Relaxed structures from a DFT study of interstitial Ni in ZnSe (F-43m)

They can include metastable forms and reference structures, such as a clean host or a free molecule. Learned potentials proposed many of the starting structures, and made any amorphous part.

A periodic cell (NiSe27Zn27, charge +2), relaxed in r2SCAN:
55
Lattice="-8.4998 0 8.4998 0 8.4998 8.4998 -8.4998 8.4998 0" pbc="T T T"
Zn -5.723 5.718 0.061
Zn -2.702 0.104 2.683
Zn -5.675 2.843 2.846
Zn -2.862 5.669 2.845
Zn -5.682 8.471 2.835
Se -4.259 4.236 4.245
Se -7.09 7.052 4.248
Se -9.907 9.913 4.259
Zn -11.185 5.689 5.576
Zn -8.502 8.462 5.646
Zn -5.705 0.04 5.683
Zn -2.861 2.843 5.658
Zn -5.676 5.651 5.66
Zn -0.079 5.72 5.707
Zn -2.857 8.475 5.666
Zn -5.711 11.175 5.667
Se -7.087 4.221 7.069
Se -9.926 7.065 7.093
Se -4.264 7.053 7.077
Se -12.746 9.895 7.069
Se -7.122 9.867 7.108
Se -9.93 12.722 7.078
Zn -11.254 2.782 8.518
Zn -5.683 2.807 8.457
Zn -8.492 5.639 8.466
Zn -2.851 5.652 8.469
Zn -11.354 8.503 8.5
Zn -5.664 8.46 8.491
Zn -0.023 8.509 8.501
Zn -8.529 11.337 8.509
Se -9.931 4.261 9.911
Se -12.75 7.078 9.922
Se -7.119 7.066 9.903
Se -15.576 9.886 9.907
Se -9.923 9.89 9.905
Se -4.274 9.912 9.894
Se -12.742 12.689 9.875
Se -7.092 12.721 9.913
Se -9.917 15.527 9.904
Zn -8.531 2.788 11.225
Zn -5.61 5.683 11.159
Zn -8.522 8.502 11.335
Zn -11.345 11.307 11.325
Zn -8.486 14.149 11.335
Se -9.941 7.08 12.737
Se -12.756 9.876 12.736
Se -7.089 9.897 12.729
Se -9.892 12.687 12.723
Se -15.642 12.76 12.78
Se -12.783 15.566 12.757
Ni -13.687 13.606 13.689
Zn -8.481 11.306 14.167
Se -9.925 9.888 15.561
Se -12.796 12.755 15.627
Se -15.608 15.592 15.594

A periodic cell (NiSe27Zn27, charge +2, atomic moments summing to 1.8 μB), relaxed in r2SCAN:
55
Lattice="-8.4998 0 8.4998 0 8.4998 8.4998 -8.4998 8.4998 0" pbc="T T T"
Zn -2.806 2.809 0.01
Zn -5.695 5.701 0.018
Zn -8.5 8.499 0.003
Zn -2.8 0.016 2.803
Zn -5.66 2.843 2.844
Zn -0.007 2.808 2.806
Zn -8.485 5.7 2.807
Zn -2.842 5.659 2.845
Zn -5.692 8.495 2.81
Se -4.25 4.242 4.253
Se -7.075 7.072 4.255
Se -9.919 9.916 4.256
Zn -8.5 8.5 5.625
Zn -5.697 0.013 5.698
Zn -8.492 2.809 5.696
Zn -2.841 2.844 5.66
Zn -5.658 5.659 5.659
Zn -0.013 5.703 5.697
Zn -2.81 8.498 5.694
Zn -11.221 5.778 5.776
Zn -5.78 11.227 5.785
Se -7.076 4.245 7.079
Se -9.864 7.125 7.141
Se -4.251 7.072 7.079
Se -12.747 9.914 7.079
Se -7.133 9.858 7.136
Se -9.918 12.741 7.078
Zn -5.694 2.809 8.492
Zn -8.501 5.62 8.5
Zn -2.804 5.7 8.485
Zn -11.379 8.502 8.502
Zn -5.623 8.503 8.499
Zn -8.503 11.371 8.504
Se -9.921 4.245 9.926
Se -12.746 7.072 9.928
Se -7.138 7.128 9.862
Se -15.585 9.904 9.914
Se -9.869 9.857 9.874
Se -4.252 9.914 9.924
Se -7.077 12.74 9.925
Se -9.912 15.578 9.915
Se -12.75 12.742 9.975
Zn -5.777 5.783 11.22
Zn -11.221 11.234 11.223
Zn -8.501 8.502 11.379
Se -9.923 7.073 12.752
Se -7.077 9.915 12.751
Se -12.749 9.975 12.752
Se -15.523 12.74 12.754
Se -9.97 12.741 12.753
Ni -12.764 12.755 12.754
Se -12.747 15.512 12.751
Se -12.749 12.742 15.531
Se -9.91 9.904 15.591
Se -15.586 15.582 15.592

A periodic cell (NiSe27Zn27, charge +4, atomic moments summing to 3.2 μB), relaxed in r2SCAN:
55
Lattice="-8.4998 0 8.4998 0 8.4998 8.4998 -8.4998 8.4998 0" pbc="T T T"
Zn -0.145 0.15 0.141
Zn -2.752 2.756 0.106
Zn -5.681 5.675 0.17
Zn -2.716 0.152 2.716
Zn -0.121 2.738 2.739
Zn -5.684 2.875 2.872
Zn -8.489 5.676 2.87
Zn -2.873 5.682 2.873
Zn -5.678 8.494 2.871
Se -4.27 4.254 4.275
Se -7.093 7.076 4.268
Se -9.922 9.924 4.31
Zn -5.679 0.178 5.679
Zn -8.487 2.876 5.673
Zn -2.871 2.874 5.691
Zn -11.181 5.675 5.674
Zn -5.678 5.693 5.681
Zn -0.175 5.678 5.683
Zn -8.487 8.495 5.684
Zn -2.872 8.498 5.678
Zn -5.677 11.185 5.677
Se -7.086 4.256 7.09
Se -9.909 7.097 7.12
Se -4.265 7.079 7.096
Se -12.741 9.935 7.123
Se -7.112 9.899 7.12
Se -9.942 12.735 7.122
Zn -5.675 2.875 8.492
Zn -8.485 5.681 8.492
Zn -2.871 5.678 8.494
Zn -11.337 8.527 8.52
Zn -5.678 8.498 8.494
Zn -8.524 11.341 8.526
Se -9.931 4.289 9.931
Se -12.741 7.099 9.947
Se -7.114 7.102 9.917
Se -15.553 9.921 9.937
Se -9.929 9.905 9.93
Se -4.301 9.931 9.924
Se -12.74 12.733 9.92
Se -7.115 12.732 9.944
Se -9.926 15.552 9.933
Zn -5.675 5.676 11.189
Zn -8.521 8.531 11.338
Zn -11.332 11.341 11.333
Se -9.947 7.103 12.743
Se -12.74 9.898 12.74
Se -7.117 9.936 12.741
Se -9.913 12.73 12.741
Se -15.56 12.779 12.802
Se -12.792 15.55 12.804
Ni -14.185 14.183 14.171
Se -9.937 9.928 15.553
Se -12.804 12.787 15.551
Se -15.556 15.548 15.561

A periodic cell (NiSe27Zn27, charge +4, atomic moments summing to 1.8 μB), relaxed in r2SCAN:
55
Lattice="-8.4998 0 8.4998 0 8.4998 8.4998 -8.4998 8.4998 0" pbc="T T T"
Zn -0.137 0.147 0.136
Zn -2.77 2.791 0.09
Zn -5.682 5.674 0.164
Zn -2.73 0.146 2.726
Zn -0.103 2.777 2.755
Zn -5.685 2.866 2.871
Zn -8.496 5.689 2.87
Zn -2.869 5.682 2.877
Zn -5.677 8.495 2.871
Se -4.268 4.243 4.273
Se -7.09 7.074 4.271
Se -9.917 9.926 4.296
Zn -5.68 0.137 5.681
Zn -8.492 2.869 5.673
Zn -2.867 2.868 5.687
Zn -11.204 5.676 5.673
Zn -5.678 5.682 5.681
Zn -0.155 5.673 5.684
Zn -8.494 8.495 5.68
Zn -2.864 8.496 5.681
Zn -5.676 11.2 5.679
Se -7.088 4.243 7.091
Se -9.918 7.092 7.111
Se -4.264 7.074 7.093
Se -12.743 9.915 7.116
Se -7.112 9.894 7.113
Se -9.942 12.727 7.123
Zn -5.672 2.867 8.492
Zn -8.489 5.683 8.485
Zn -2.864 5.689 8.496
Zn -11.336 8.517 8.526
Zn -5.677 8.497 8.492
Zn -8.518 11.339 8.523
Se -9.931 4.29 9.928
Se -7.111 7.093 9.913
Se -15.559 9.923 9.943
Se -9.928 9.908 9.93
Se -4.295 9.93 9.916
Se -12.736 12.726 9.915
Se -9.928 15.556 9.933
Se -12.746 7.09 9.951
Se -7.12 12.728 9.951
Zn -5.678 5.672 11.197
Zn -8.523 8.519 11.335
Zn -11.337 11.338 11.338
Se -12.741 9.893 12.749
Se -7.114 9.915 12.748
Se -9.916 12.726 12.741
Se -12.748 15.575 12.745
Se -9.94 7.093 12.752
Se -15.546 12.775 12.811
Ni -14.177 14.286 14.168
Se -12.813 12.782 15.548
Se -9.941 9.929 15.565
Se -15.601 15.566 15.611

A periodic cell (NiSe27Zn27), relaxed in r2SCAN:
55
Lattice="-8.4998 0 8.4998 0 8.4998 8.4998 -8.4998 8.4998 0" pbc="T T T"
Zn -2.793 2.794 0.008
Zn -5.681 5.683 0.023
Zn -8.498 8.501 0.002
Zn -5.662 2.832 2.837
Zn -0.004 2.792 2.793
Zn -8.482 5.656 2.838
Zn -2.834 5.666 2.837
Zn -11.285 8.499 2.788
Zn -5.658 8.488 2.838
Se -4.248 4.243 4.253
Se -7.079 7.075 4.254
Se -9.913 9.904 4.253
Zn -5.684 0.018 5.687
Zn -8.486 2.835 5.661
Zn -2.834 2.832 5.665
Zn -11.281 5.666 5.659
Zn -5.667 5.665 5.67
Zn -0.019 5.685 5.686
Zn -8.495 8.497 5.668
Zn -2.835 8.489 5.661
Zn -5.666 11.286 5.664
Se -7.082 4.245 7.086
Se -9.916 7.082 7.09
Se -4.25 7.076 7.084
Se -12.743 9.912 7.087
Se -7.086 9.914 7.088
Se -9.919 12.737 7.085
Zn -5.659 2.835 8.488
Zn -8.497 5.668 8.501
Zn -2.835 5.658 8.485
Zn -11.333 8.507 8.509
Zn -5.667 8.498 8.498
Zn -8.506 11.337 8.508
Se -9.913 4.245 9.918
Se -12.742 7.08 9.923
Se -7.087 7.083 9.921
Se -15.563 9.901 9.91
Se -9.924 9.921 9.927
Se -4.248 9.903 9.919
Se -12.741 12.737 9.894
Se -7.081 12.735 9.923
Se -9.901 15.551 9.906
Zn -5.658 5.666 11.282
Zn -8.508 8.509 11.335
Zn -11.352 11.353 11.355
Se -9.919 7.08 12.748
Se -12.746 9.89 12.748
Se -7.083 9.912 12.747
Se -9.891 12.739 12.745
Se -15.65 12.759 12.752
Se -12.759 15.645 12.759
Ni -13.614 13.612 13.618
Se -9.905 9.901 15.569
Se -15.59 15.585 15.596
Se -12.751 12.757 15.652

A periodic cell (NiSe27Zn27, charge +1, atomic moments summing to 0.9 μB), relaxed in r2SCAN:
55
Lattice="-8.4998 0 8.4998 0 8.4998 8.4998 -8.4998 8.4998 0" pbc="T T T"
Zn -2.767 2.768 0.024
Zn -5.714 5.693 0.047
Zn -2.737 0.061 2.716
Zn -0.043 2.77 2.736
Zn -2.858 5.664 2.838
Zn -5.678 8.47 2.83
Se -4.259 4.231 4.242
Se -7.092 7.056 4.244
Se -9.912 9.906 4.248
Zn -11.222 5.691 5.617
Zn -8.503 8.473 5.649
Zn -5.701 0.033 5.68
Zn -2.853 2.833 5.655
Zn -5.675 5.652 5.657
Zn -0.061 5.69 5.695
Zn -2.849 8.47 5.661
Zn -5.697 11.185 5.663
Se -7.089 4.229 7.07
Se -9.919 7.077 7.092
Se -4.261 7.057 7.076
Se -12.75 9.902 7.074
Se -7.116 9.873 7.101
Se -9.931 12.721 7.078
Zn -5.675 2.821 8.47
Zn -8.497 5.648 8.474
Zn -2.847 5.649 8.474
Zn -11.352 8.501 8.499
Zn -5.67 8.469 8.487
Zn -0.015 8.5 8.496
Zn -8.525 11.328 8.504
Se -9.928 4.254 9.906
Se -12.753 7.072 9.915
Se -7.112 7.074 9.903
Se -15.571 9.888 9.899
Se -9.929 9.895 9.911
Se -4.269 9.904 9.896
Se -12.747 12.715 9.891
Se -7.096 12.721 9.914
Se -9.91 15.538 9.893
Zn -5.645 5.68 11.208
Zn -8.521 8.5 11.332
Zn -11.347 11.317 11.327
Zn -5.676 11.333 11.335
Zn -8.493 14.148 11.328
Se -9.931 7.07 12.738
Se -12.75 9.873 12.734
Se -7.093 9.902 12.734
Se -9.907 12.713 12.73
Se -12.751 15.629 12.731
Se -15.651 12.73 12.756
Ni -13.688 13.643 13.687
Zn -8.494 11.319 14.159
Se -9.919 9.888 15.558
Se -12.775 12.733 15.636
Se -15.601 15.582 15.585

A periodic cell (NiSe27Zn27, charge +3, atomic moments summing to 2.5 μB), relaxed in r2SCAN:
55
Lattice="-8.4998 0 8.4998 0 8.4998 8.4998 -8.4998 8.4998 0" pbc="T T T"
Zn -0.09 0.085 0.091
Zn -2.746 2.742 0.057
Zn -5.664 5.647 0.162
Zn -2.729 0.094 2.683
Zn -0.084 2.731 2.716
Zn -5.666 2.832 2.835
Zn -8.486 5.646 2.844
Zn -2.846 5.643 2.842
Zn -5.663 8.463 2.853
Se -4.252 4.216 4.237
Se -7.081 7.044 4.241
Se -9.911 9.883 4.253
Zn -5.668 0.105 5.648
Zn -8.474 2.832 5.642
Zn -2.854 2.827 5.647
Zn -5.665 5.646 5.646
Zn -11.216 5.656 5.634
Zn -8.488 8.455 5.647
Zn -2.845 8.457 5.648
Zn -5.674 11.193 5.65
Zn -0.126 5.651 5.659
Se -7.075 4.218 7.057
Se -4.25 7.043 7.056
Se -9.915 7.063 7.079
Se -12.73 9.889 7.079
Se -7.106 9.87 7.072
Se -9.923 12.697 7.075
Zn -8.48 5.647 8.447
Zn -5.667 8.461 8.443
Zn -5.663 2.832 8.455
Zn -2.848 5.644 8.452
Zn -11.322 8.493 8.494
Zn -8.509 11.305 8.489
Se -9.911 4.254 9.894
Se -12.72 7.075 9.932
Se -7.108 7.075 9.868
Se -15.536 9.884 9.906
Se -9.917 9.886 9.901
Se -4.288 9.892 9.879
Se -12.721 12.695 9.875
Se -7.111 12.695 9.925
Se -9.91 15.518 9.894
Zn -5.666 5.647 11.14
Zn -8.508 8.494 11.3
Zn -11.326 11.306 11.312
Se -9.917 7.064 12.716
Se -12.73 9.874 12.731
Se -7.097 9.891 12.714
Se -15.551 12.744 12.735
Se -9.91 12.7 12.725
Se -12.775 15.529 12.72
Ni -14.157 14.164 14.128
Se -9.911 9.883 15.537
Se -12.788 12.747 15.562
Se -15.545 15.515 15.572

A periodic cell (NiSe27Zn27, charge +3, atomic moments summing to 1 μB), relaxed in r2SCAN:
55
Lattice="-8.4998 0 8.4998 0 8.4998 8.4998 -8.4998 8.4998 0" pbc="T T T"
Zn -0.124 0.13 0.122
Zn -2.772 2.795 0.086
Zn -5.706 5.7 0.149
Zn -2.735 0.132 2.734
Zn -0.096 2.789 2.766
Zn -5.678 2.861 2.868
Zn -8.492 5.675 2.871
Zn -2.867 5.683 2.868
Zn -5.678 8.501 2.87
Se -4.264 4.248 4.268
Se -7.088 7.075 4.27
Se -9.921 9.92 4.294
Zn -5.677 0.139 5.677
Zn -8.493 2.863 5.678
Zn -2.868 2.861 5.682
Zn -11.214 5.699 5.658
Zn -5.678 5.679 5.681
Zn -0.154 5.695 5.7
Zn -8.491 8.498 5.68
Zn -2.867 8.501 5.68
Zn -5.683 11.249 5.677
Se -7.091 4.248 7.094
Se -9.913 7.098 7.114
Se -4.265 7.077 7.093
Se -12.745 9.923 7.115
Se -7.103 9.907 7.107
Se -9.946 12.726 7.115
Zn -5.677 2.862 8.495
Zn -8.492 5.681 8.492
Zn -2.868 5.676 8.494
Zn -11.336 8.524 8.524
Zn -5.676 8.5 8.494
Zn -8.517 11.342 8.52
Se -9.929 4.286 9.93
Se -12.746 7.098 9.948
Se -7.112 7.1 9.913
Se -15.567 9.92 9.939
Se -9.928 9.917 9.929
Se -4.287 9.922 9.924
Se -12.744 12.727 9.915
Se -7.11 12.728 9.95
Se -9.926 15.549 9.932
Zn -5.66 5.694 11.207
Zn -8.522 8.527 11.335
Zn -11.337 11.341 11.339
Se -9.945 7.101 12.746
Se -7.112 9.924 12.747
Se -9.914 12.728 12.75
Se -12.751 9.91 12.755
Se -15.6 12.768 12.76
Se -12.778 15.564 12.776
Ni -14.174 14.152 14.182
Se -9.934 9.92 15.569
Se -12.75 12.76 15.613
Se -15.58 15.565 15.577

A periodic cell (NiSe27Zn27, charge +2, atomic moments summing to 1.8 μB), relaxed in r2SCAN:
55
Lattice="-8.4998 0 8.4998 0 8.4998 8.4998 -8.4998 8.4998 0" pbc="T T T"
Se -4.268 4.253 4.226
Se -7.067 7.053 4.227
Se -9.933 9.885 4.254
Zn -8.366 8.513 5.638
Zn -2.835 2.956 5.653
Zn -5.644 5.686 5.661
Ni -11.325 8.501 5.703
Se -7.089 4.255 7.055
Se -9.897 7.086 7.097
Se -4.247 7.079 7.076
Se -12.748 9.902 7.074
Se -7.073 9.927 7.091
Se -9.899 12.75 7.088
Zn -2.836 5.681 8.467
Zn -5.651 8.504 8.468
Zn -8.494 11.345 8.501
Zn -5.675 14.16 8.502
Zn -5.776 2.964 8.61
Zn -8.415 5.612 8.591
Zn -11.353 8.523 8.629
Se -9.946 4.252 9.911
Se -12.763 7.059 9.925
Se -7.077 7.12 9.923
Se -15.582 9.883 9.92
Se -9.898 9.93 9.93
Se -4.271 9.931 9.89
Se -7.086 12.748 9.907
Se -12.72 12.755 9.931
Se -9.899 15.554 9.888
Zn -8.397 2.959 11.23
Zn -2.821 8.512 11.176
Zn -5.741 5.622 11.264
Zn -5.678 11.349 11.311
Zn -8.496 14.158 11.317
Zn -11.334 5.692 11.352
Zn -14.142 8.498 11.351
Zn -8.521 8.508 11.357
Zn -11.333 11.316 11.356
Se -7.098 9.939 12.729
Se -9.904 12.74 12.738
Se -12.741 15.611 12.748
Se -9.918 7.082 12.751
Se -12.744 9.904 12.754
Se -15.572 12.752 12.781
Zn -8.52 5.693 14.165
Zn -11.332 8.499 14.165
Zn -5.806 8.524 14.177
Zn -14.142 11.316 14.165
Zn -8.523 11.323 14.168
Zn -11.334 14.071 14.16
Se -9.92 9.907 15.576
Se -12.758 12.741 15.591
Se -15.596 15.563 15.598
Zn -8.521 8.504 16.974
Zn -11.332 11.321 16.972

A periodic cell (NiSe27Zn27, charge +2), relaxed in r2SCAN:
55
Lattice="-8.4998 0 8.4998 0 8.4998 8.4998 -8.4998 8.4998 0" pbc="T T T"
Se -4.269 4.262 4.228
Se -7.084 7.07 4.239
Se -9.935 9.912 4.259
Zn -2.833 2.974 5.662
Zn -5.658 5.693 5.665
Zn -8.425 8.518 5.657
Ni -11.316 8.558 5.695
Zn -5.652 11.311 5.668
Se -7.096 4.248 7.056
Se -9.93 7.06 7.066
Se -4.249 7.077 7.078
Se -12.742 9.921 7.065
Se -7.081 9.914 7.094
Se -9.897 12.76 7.098
Zn -8.452 5.639 8.549
Zn -2.836 5.691 8.484
Zn -5.657 8.5 8.481
Zn -8.49 11.342 8.506
Zn -2.836 11.314 8.482
Zn -5.669 14.164 8.499
Zn -5.76 2.96 8.592
Zn -11.342 8.525 8.571
Se -9.941 4.246 9.904
Se -12.754 7.071 9.912
Se -7.082 7.095 9.916
Se -15.583 9.883 9.916
Se -9.9 9.915 9.916
Se -4.268 9.918 9.906
Se -12.723 12.749 9.93
Se -7.083 12.752 9.912
Se -9.908 15.568 9.911
Zn -8.409 2.954 11.245
Zn -2.831 8.519 11.241
Zn -5.709 5.649 11.288
Zn -11.331 5.694 11.34
Zn -8.513 8.502 11.342
Zn -11.33 11.31 11.343
Zn -5.678 11.344 11.317
Zn -8.498 14.163 11.325
Zn -14.145 8.499 11.35
Se -9.916 7.079 12.75
Se -7.087 9.918 12.73
Se -9.903 12.723 12.733
Se -12.743 9.903 12.754
Se -15.567 12.749 12.776
Se -12.727 15.574 12.768
Zn -8.508 5.694 14.163
Zn -11.332 8.499 14.165
Zn -5.745 8.52 14.166
Zn -8.513 11.313 14.159
Zn -11.336 14.059 14.159
Se -9.918 9.906 15.576
Se -12.762 12.725 15.594
Se -15.58 15.571 15.587
Zn -8.519 8.499 16.974

A periodic cell (NiSe27Zn27, charge +1, atomic moments summing to 0.9 μB), relaxed in r2SCAN:
55
Lattice="-8.4998 0 8.4998 0 8.4998 8.4998 -8.4998 8.4998 0" pbc="T T T"
Zn -2.814 0.082 2.799
Zn -8.423 5.63 2.825
Se -4.223 4.228 4.213
Se -7.049 7.067 4.226
Se -9.877 9.904 4.233
Zn -2.814 2.831 5.621
Zn -5.636 5.648 5.617
Zn -8.464 8.486 5.641
Zn -5.72 0.079 5.68
Zn -11.282 5.622 5.69
Se -7.07 4.242 7.038
Se -4.242 7.076 7.033
Se -7.059 9.905 7.046
Se -9.88 12.718 7.042
Se -9.881 7.065 7.056
Se -12.708 9.891 7.054
Zn -8.421 0.082 8.383
Zn -5.722 2.766 8.385
Zn -2.782 5.692 8.357
Zn -8.491 5.649 8.471
Zn -14.13 5.659 8.477
Zn -11.302 8.467 8.476
Zn -5.651 8.495 8.457
Zn -8.465 11.316 8.471
Se -9.895 4.227 9.883
Se -12.718 7.057 9.884
Se -7.074 7.074 9.867
Se -15.554 9.891 9.9
Se -9.881 9.884 9.873
Se -4.239 9.905 9.871
Se -12.724 12.64 9.885
Se -7.05 12.728 9.876
Se -9.839 15.569 9.899
Ni -11.763 14.493 10.854
Zn -8.489 2.829 11.293
Zn -11.308 5.65 11.296
Zn -5.752 5.688 11.327
Zn -14.127 8.465 11.299
Zn -8.493 8.475 11.294
Zn -11.279 11.248 11.33
Zn -5.638 11.335 11.295
Se -9.894 7.056 12.712
Se -12.733 9.879 12.724
Se -7.073 9.903 12.691
Se -15.568 12.714 12.727
Se -9.889 12.722 12.717
Se -12.709 15.565 12.777
Zn -8.486 5.656 14.121
Zn -11.31 8.474 14.115
Zn -14.133 11.316 14.136
Zn -8.473 11.314 14.132
Se -9.915 9.904 15.536
Se -15.558 15.554 15.548
Se -12.733 12.724 15.561
Zn -11.313 11.331 16.972

A periodic cell (NiSe27Zn27, charge +1, atomic moments summing to 0.9 μB), relaxed in r2SCAN:
55
Lattice="-8.4998 0 8.4998 0 8.4998 8.4998 -8.4998 8.4998 0" pbc="T T T"
Zn -5.681 2.85 2.83
Zn -2.897 5.682 2.834
Zn -5.694 8.485 2.822
Zn -8.514 11.267 2.825
Se -4.255 4.245 4.247
Se -7.097 7.071 4.241
Se -9.933 9.909 4.25
Zn -5.691 5.664 5.646
Zn -8.512 8.493 5.644
Zn -5.667 0.012 5.662
Zn -2.847 2.834 5.663
Zn -8.51 2.854 5.657
Zn -5.629 11.265 5.738
Zn -8.512 14.18 5.708
Zn -2.964 8.587 5.765
Se -7.085 4.243 7.075
Se -9.937 7.096 7.068
Se -4.282 7.056 7.098
Se -12.758 9.914 7.079
Se -7.113 9.896 7.09
Se -9.924 12.741 7.069
Zn -8.511 5.686 8.432
Zn -2.931 11.255 8.433
Zn -5.67 2.836 8.487
Zn -11.35 8.51 8.489
Zn -5.674 8.52 8.488
Zn -8.512 11.35 8.501
Zn -11.326 14.165 8.497
Zn -5.689 14.168 8.505
Zn -8.506 16.977 8.5
Se -9.948 4.216 9.847
Se -12.764 7.083 9.901
Se -7.117 7.069 9.939
Se -15.584 9.901 9.895
Se -9.939 9.928 9.899
Se -4.273 9.894 9.932
Se -12.749 12.742 9.9
Se -7.092 12.743 9.913
Se -9.924 15.57 9.912
Zn -8.51 8.594 11.33
Zn -11.336 11.353 11.327
Zn -14.102 14.183 11.326
Zn -8.511 14.163 11.326
Zn -11.328 16.993 11.326
Ni -8.682 5.472 11.471
Se -12.769 9.911 12.722
Se -9.925 12.745 12.746
Se -9.933 7.127 12.753
Se -7.08 9.931 12.761
Se -15.538 12.725 12.754
Se -12.743 15.591 12.757
Zn -11.329 14.171 14.151
Se -9.912 9.901 15.578
Se -12.763 12.757 15.574
Se -15.576 15.583 15.575

A periodic cell (NiSe27Zn27), relaxed in r2SCAN:
55
Lattice="-8.4998 0 8.4998 0 8.4998 8.4998 -8.4998 8.4998 0" pbc="T T T"
Zn -2.844 0.041 2.844
Zn -5.675 2.862 2.839
Zn -8.46 5.74 2.806
Zn -0.021 2.876 2.859
Zn -2.831 5.671 2.876
Se -4.264 4.276 4.263
Se -7.081 7.126 4.278
Se -9.914 9.944 4.259
Zn -5.658 0.07 5.656
Zn -8.495 2.898 5.668
Zn -2.829 2.878 5.666
Zn -11.315 5.723 5.662
Zn -5.665 5.718 5.679
Zn -0.053 5.651 5.661
Zn -8.501 8.54 5.688
Se -7.077 4.297 7.095
Se -9.914 7.121 7.099
Se -4.243 7.128 7.089
Se -12.737 9.969 7.079
Se -7.077 9.951 7.091
Se -9.927 12.77 7.112
Zn -8.536 0.054 8.504
Zn -11.331 2.878 8.509
Zn -5.636 2.909 8.494
Zn -8.496 5.715 8.513
Zn -2.83 5.73 8.512
Zn -5.664 8.546 8.508
Zn -11.317 8.571 8.501
Zn -8.502 11.354 8.515
Zn -5.663 14.104 8.47
Ni -14.723 7.819 8.998
Se -9.915 4.284 9.926
Se -7.081 7.123 9.928
Se -12.679 7.153 9.945
Se -15.557 10 9.916
Se -9.912 9.956 9.938
Se -4.246 9.956 9.924
Se -7.088 12.745 9.924
Se -12.734 12.807 9.93
Se -9.927 15.631 9.934
Zn -5.666 5.718 11.343
Zn -8.501 8.542 11.346
Zn -11.322 11.395 11.344
Zn -14.166 8.547 11.375
Se -9.895 12.81 12.745
Se -9.92 7.112 12.758
Se -12.733 9.961 12.761
Se -7.091 9.962 12.754
Se -15.582 12.782 12.757
Se -12.748 15.621 12.763
Zn -11.322 8.55 14.176
Zn -14.168 11.366 14.164
Se -15.622 15.65 15.478
Se -9.909 9.973 15.59
Se -12.734 12.773 15.57

A periodic cell (NiSe27Zn27, charge +1, atomic moments summing to 0.9 μB), relaxed in r2SCAN:
55
Lattice="-8.4998 0 8.4998 0 8.4998 8.4998 -8.4998 8.4998 0" pbc="T T T"
Se -4.262 4.26 4.233
Se -7.081 7.078 4.239
Se -9.915 9.926 4.236
Zn -2.837 2.922 5.662
Zn -5.66 5.687 5.659
Ni -11.322 8.537 5.707
Zn -8.449 8.51 5.662
Zn -5.656 11.321 5.667
Se -7.088 4.249 7.06
Se -9.905 7.048 7.094
Se -4.248 7.079 7.077
Se -12.769 9.945 7.098
Se -7.082 9.916 7.088
Se -9.904 12.757 7.09
Zn -2.831 5.684 8.486
Zn -11.333 8.52 8.546
Zn -5.66 8.501 8.483
Zn -8.494 11.343 8.5
Zn -2.838 11.322 8.483
Zn -5.744 2.931 8.578
Zn -8.449 5.622 8.552
Se -9.94 4.247 9.911
Se -12.754 7.08 9.911
Se -7.081 7.093 9.917
Se -15.587 9.902 9.919
Se -9.903 9.919 9.916
Se -4.263 9.918 9.906
Se -12.726 12.75 9.922
Se -7.082 12.752 9.911
Se -9.908 15.575 9.908
Zn -8.433 2.929 11.266
Zn -5.71 5.63 11.287
Zn -11.337 5.691 11.336
Zn -14.154 8.504 11.34
Zn -8.51 8.504 11.34
Zn -2.835 8.509 11.267
Zn -11.33 11.319 11.339
Zn -5.674 11.343 11.32
Zn -8.497 14.168 11.324
Se -9.916 7.08 12.75
Se -7.085 9.919 12.735
Se -9.905 12.733 12.735
Se -12.752 15.563 12.74
Se -12.746 9.908 12.751
Se -15.575 12.75 12.772
Zn -8.506 5.69 14.168
Zn -11.332 8.502 14.164
Zn -5.715 8.519 14.162
Zn -8.509 11.322 14.158
Zn -11.332 14.094 14.159
Se -9.916 9.911 15.578
Se -12.757 12.737 15.588
Se -15.579 15.581 15.585
Zn -8.509 8.503 16.983
Zn -14.17 14.17 16.998
